Relaxed structures: TiVO3

In TiVO3, one V atom in 8 was replaced by Mg or Mn. All runs used one cell of 40 atoms, in which the atoms and the lattice relaxed.

Mg substituting for V in TiVO3 (R3c), 1 in 8, spin-polarized, relaxed in r2SCAN (VASP):
{"group": "R3", "cell": {"a": 10.082, "c": 13.992}, "sites": [["Mg", "3a", 0, 0, 0.6443], ["O", "9b", 0.0066, 0.6809, 0.5832], ["O", "9b", 0.0072, 0.3483, 0.7498], ["O", "9b", 0.0075, 0.1595, 0.2499], ["O", "9b", 0.0079, 0.8268, 0.0831], ["O", "9b", 0.009, 0.1842, 0.5827], ["O", "9b", 0.0118, 0.8514, 0.7484], ["O", "9b", 0.1735, 0.0145, 0.9157], ["O", "9b", 0.1739, 0.6814, 0.0832], ["Ti", "3a", 0, 0, 0.3495], ["Ti", "3a", 0, 0, 0.8475], ["Ti", "9b", 0.1662, 0.3349, 0.1836], ["Ti", "9b", 0.1676, 0.832, 0.6838], ["V", "3a", 0, 0, 0.1535], ["V", "9b", 0, 0.4998, 0.6528], ["V", "9b", 0.1665, 0.8309, 0.4855]]}

Mg substituting for V in TiVO3 (R3c), 1 in 8, spin-polarized, relaxed in PBEsol (VASP):
{"group": "R3", "cell": {"a": 9.926, "c": 13.999}, "sites": [["Mg", "3a", 0, 0, 0.6453], ["O", "9b", 0.0003, 0.3431, 0.7496], ["O", "9b", 0.0007, 0.1578, 0.2499], ["O", "9b", 0.0011, 0.6586, 0.2499], ["O", "9b", 0.0085, 0.8468, 0.749], ["O", "9b", 0.0102, 0.8342, 0.083], ["O", "9b", 0.0114, 0.1846, 0.5825], ["O", "9b", 0.1671, 0.6763, 0.0833], ["O", "9b", 0.1674, 0.492, 0.582], ["Ti", "3a", 0, 0, 0.347], ["Ti", "3a", 0, 0, 0.8442], ["Ti", "9b", 0.1658, 0.3349, 0.1808], ["Ti", "9b", 0.1692, 0.3386, 0.6811], ["V", "3a", 0, 0, 0.1571], ["V", "9b", 0.1666, 0.3335, 0.9894], ["V", "9b", 0.1667, 0.8297, 0.4883]]}

Mn substituting for V in TiVO3 (R3c), 1 in 8, spin-polarized, relaxed in r2SCAN (VASP):
{"group": "R3", "cell": {"a": 10.107, "c": 14.01}, "sites": [["Mn", "3a", 0, 0, 0.6399], ["O", "9b", 0.0067, 0.1583, 0.2502], ["O", "9b", 0.0067, 0.682, 0.5833], ["O", "9b", 0.0076, 0.3488, 0.7494], ["O", "9b", 0.0081, 0.8278, 0.0829], ["O", "9b", 0.0084, 0.1896, 0.5819], ["O", "9b", 0.0132, 0.8496, 0.7504], ["O", "9b", 0.1726, 0.014, 0.916], ["O", "9b", 0.1739, 0.1594, 0.4171], ["Ti", "3a", 0, 0, 0.3505], ["Ti", "3a", 0, 0, 0.8471], ["Ti", "9b", 0.0013, 0.4999, 0.8497], ["Ti", "9b", 0.1683, 0.8317, 0.6838], ["V", "3a", 0, 0, 0.1538], ["V", "9b", 0.1662, 0.8328, 0.9862], ["V", "9b", 0.1677, 0.8311, 0.4855]]}

Mn substituting for V in TiVO3 (R3c), 1 in 8, spin-polarized, relaxed in PBEsol (VASP):
{"group": "R3", "cell": {"a": 9.924, "c": 14.038}, "sites": [["Mn", "3a", 0, 0, 0.6454], ["O", "9b", 0.0002, 0.1574, 0.25], ["O", "9b", 0.0004, 0.3429, 0.749], ["O", "9b", 0.0019, 0.6583, 0.2501], ["O", "9b", 0.0077, 0.8438, 0.7511], ["O", "9b", 0.01, 0.8347, 0.0828], ["O", "9b", 0.0106, 0.1849, 0.5817], ["O", "9b", 0.1669, 0.6759, 0.0835], ["O", "9b", 0.1673, 0.4923, 0.5822], ["Ti", "3a", 0, 0, 0.3472], ["Ti", "3a", 0, 0, 0.8433], ["Ti", "9b", 0.1655, 0.3335, 0.18], ["Ti", "9b", 0.1691, 0.8305, 0.6806], ["V", "3a", 0, 0, 0.1574], ["V", "9b", 0.1663, 0.8329, 0.9893], ["V", "9b", 0.1677, 0.831, 0.4886]]}
